Relaxed structures: Nb2CoCu

A uniaxial stress strained Nb2CoCu along [110]. Positive strain is tensile. Indices refer to the conventional cell of the ordered crystal (I4/mmm). On the tetragonal axes of the simpler crystal in which Cu and Nb aren't told apart, [110] is of the type <100>. The atoms and the rest of the lattice relaxed, so that the only stress is the imposed one.

Nb2CoCu (I4/mmm), relaxed in HSE06:
{"group": "I4/mmm", "cell": {"a": 3.814, "c": 15.812}, "sites": [["Co", "4d", 0, 0.5, 0.25], ["Cu", "4e", 0, 0, 0.3623], ["Nb", "4c", 0, 0.5, 0], ["Nb", "4e", 0, 0, 0.1508]]}

Nb2CoCu (I4/mmm), -3% uniaxial strain along [110], relaxed in r2SCAN:
{"group": "Fmmm", "cell": {"a": 5.242, "b": 5.414, "c": 16.013}, "sites": [["Co", "8f", 0.25, 0.25, 0.25], ["Cu", "8i", 0, 0, 0.3612], ["Nb", "8e", 0.25, 0.25, 0], ["Nb", "8i", 0, 0, 0.1478]]}

Nb2CoCu (I4/mmm), -3% uniaxial strain along [110], relaxed in PBEsol:
{"group": "Fmmm", "cell": {"a": 5.209, "b": 5.377, "c": 15.901}, "sites": [["Co", "8f", 0.25, 0.25, 0.25], ["Cu", "8i", 0, 0, 0.1384], ["Nb", "8e", 0.25, 0.25, 0], ["Nb", "8i", 0, 0, 0.3534]]}

Nb2CoCu (I4/mmm), -3% uniaxial strain along [110], relaxed in r2SCAN+rVV10:
{"group": "Fmmm", "cell": {"a": 5.225, "b": 5.397, "c": 15.966}, "sites": [["Co", "8f", 0.25, 0.25, 0.25], ["Cu", "8i", 0, 0, 0.3612], ["Nb", "8e", 0.25, 0.25, 0], ["Nb", "8i", 0, 0, 0.1476]]}

Nb2CoCu (I4/mmm), -3% uniaxial strain along [110], relaxed in HSE06:
{"group": "Fmmm", "cell": {"a": 5.231, "b": 5.41, "c": 16.029}, "sites": [["Co", "8f", 0.25, 0.25, 0.25], ["Cu", "8i", 0, 0, 0.1372], ["Nb", "8e", 0.25, 0.25, 0], ["Nb", "8i", 0, 0, 0.3495]]}

Nb2CoCu (I4/mmm), -1.5% uniaxial strain along [110], relaxed in r2SCAN:
{"group": "Fmmm", "cell": {"a": 5.323, "b": 5.408, "c": 15.902}, "sites": [["Co", "8f", 0.25, 0.25, 0.25], ["Cu", "8i", 0, 0, 0.361], ["Nb", "8e", 0.25, 0.25, 0], ["Nb", "8i", 0, 0, 0.1479]]}

Nb2CoCu (I4/mmm), -1.5% uniaxial strain along [110], relaxed in PBEsol:
{"group": "Fmmm", "cell": {"a": 5.29, "b": 5.372, "c": 15.787}, "sites": [["Co", "8f", 0.25, 0.25, 0.25], ["Cu", "8i", 0, 0, 0.1387], ["Nb", "8e", 0.25, 0.25, 0], ["Nb", "8i", 0, 0, 0.3533]]}

Nb2CoCu (I4/mmm), -1.5% uniaxial strain along [110], relaxed in r2SCAN+rVV10:
{"group": "Fmmm", "cell": {"a": 5.306, "b": 5.39, "c": 15.856}, "sites": [["Co", "8f", 0.25, 0.25, 0.25], ["Cu", "8i", 0, 0, 0.3609], ["Nb", "8e", 0.25, 0.25, 0], ["Nb", "8i", 0, 0, 0.1477]]}

Nb2CoCu (I4/mmm), -1.5% uniaxial strain along [110], relaxed in HSE06:
{"group": "Fmmm", "cell": {"a": 5.312, "b": 5.401, "c": 15.922}, "sites": [["Co", "8f", 0.25, 0.25, 0.25], ["Cu", "8i", 0, 0, 0.3625], ["Nb", "8e", 0.25, 0.25, 0], ["Nb", "8i", 0, 0, 0.1508]]}

Nb2CoCu (I4/mmm), +1.5% uniaxial strain along [110], relaxed in r2SCAN:
{"group": "Fmmm", "cell": {"a": 5.405, "b": 5.485, "c": 15.643}, "sites": [["Co", "8f", 0.25, 0.25, 0.25], ["Cu", "8i", 0, 0, 0.3606], ["Nb", "8e", 0.25, 0.25, 0], ["Nb", "8i", 0, 0, 0.1481]]}

Nb2CoCu (I4/mmm), +1.5% uniaxial strain along [110], relaxed in PBEsol:
{"group": "Fmmm", "cell": {"a": 5.373, "b": 5.451, "c": 15.507}, "sites": [["Co", "8f", 0.25, 0.25, 0.25], ["Cu", "8i", 0, 0, 0.3609], ["Nb", "8e", 0.25, 0.25, 0], ["Nb", "8i", 0, 0, 0.1469]]}

Nb2CoCu (I4/mmm), +1.5% uniaxial strain along [110], relaxed in r2SCAN+rVV10:
{"group": "Fmmm", "cell": {"a": 5.387, "b": 5.468, "c": 15.599}, "sites": [["Co", "8f", 0.25, 0.25, 0.25], ["Cu", "8i", 0, 0, 0.3605], ["Nb", "8e", 0.25, 0.25, 0], ["Nb", "8i", 0, 0, 0.148]]}

Nb2CoCu (I4/mmm), +1.5% uniaxial strain along [110], relaxed in HSE06:
{"group": "Fmmm", "cell": {"a": 5.386, "b": 5.474, "c": 15.707}, "sites": [["Co", "8f", 0.25, 0.25, 0.25], ["Cu", "8i", 0, 0, 0.3621], ["Nb", "8e", 0.25, 0.25, 0], ["Nb", "8i", 0, 0, 0.151]]}

Nb2CoCu (I4/mmm), +3% uniaxial strain along [110], relaxed in r2SCAN:
{"group": "Fmmm", "cell": {"a": 5.414, "b": 5.566, "c": 15.459}, "sites": [["Co", "8f", 0.25, 0.25, 0.25], ["Cu", "8i", 0, 0, 0.3604], ["Nb", "8e", 0.25, 0.25, 0], ["Nb", "8i", 0, 0, 0.1482]]}

Nb2CoCu (I4/mmm), +3% uniaxial strain along [110], relaxed in PBEsol:
{"group": "Fmmm", "cell": {"a": 5.381, "b": 5.532, "c": 15.333}, "sites": [["Co", "8f", 0.25, 0.25, 0.25], ["Cu", "8i", 0, 0, 0.3607], ["Nb", "8e", 0.25, 0.25, 0], ["Nb", "8i", 0, 0, 0.1469]]}

Nb2CoCu (I4/mmm), +3% uniaxial strain along [110], relaxed in r2SCAN+rVV10:
{"group": "Fmmm", "cell": {"a": 5.396, "b": 5.548, "c": 15.421}, "sites": [["Co", "8f", 0.25, 0.25, 0.25], ["Cu", "8i", 0, 0, 0.3604], ["Nb", "8e", 0.25, 0.25, 0], ["Nb", "8i", 0, 0, 0.148]]}

Nb2CoCu (I4/mmm), +3% uniaxial strain along [110], relaxed in HSE06:
{"group": "Fmmm", "cell": {"a": 5.383, "b": 5.555, "c": 15.587}, "sites": [["Co", "8f", 0.25, 0.25, 0.25], ["Cu", "8i", 0, 0, 0.362], ["Nb", "8e", 0.25, 0.25, 0], ["Nb", "8i", 0, 0, 0.1511]]}

Nb2CoCu (I4/mmm), +3% uniaxial strain along [110], other dimensions held, relaxed in r2SCAN:
{"group": "Fmmm", "cell": {"a": 5.404, "b": 5.566, "c": 15.782}, "sites": [["Co", "8f", 0.25, 0.25, 0.25], ["Cu", "8i", 0, 0, 0.3608], ["Nb", "8e", 0.25, 0.25, 0], ["Nb", "8i", 0, 0, 0.1489]]}

Nb2CoCu (I4/mmm), +3% uniaxial strain along [110], other dimensions held, relaxed in PBEsol:
{"group": "Fmmm", "cell": {"a": 5.37, "b": 5.532, "c": 15.658}, "sites": [["Co", "8f", 0.25, 0.25, 0.25], ["Cu", "8i", 0, 0, 0.361], ["Nb", "8e", 0.25, 0.25, 0], ["Nb", "8i", 0, 0, 0.1475]]}

Nb2CoCu (I4/mmm), +3% uniaxial strain along [110], other dimensions held, relaxed in r2SCAN+rVV10:
{"group": "Fmmm", "cell": {"a": 5.387, "b": 5.548, "c": 15.737}, "sites": [["Co", "8f", 0.25, 0.25, 0.25], ["Cu", "8i", 0, 0, 0.3606], ["Nb", "8e", 0.25, 0.25, 0], ["Nb", "8i", 0, 0, 0.1487]]}

Nb2CoCu (I4/mmm), +3% uniaxial strain along [110], other dimensions held, relaxed in HSE06:
{"group": "Fmmm", "cell": {"a": 5.393, "b": 5.555, "c": 15.814}, "sites": [["Co", "8f", 0.25, 0.25, 0.25], ["Cu", "8i", 0, 0, 0.3623], ["Nb", "8e", 0.25, 0.25, 0], ["Nb", "8i", 0, 0, 0.1516]]}
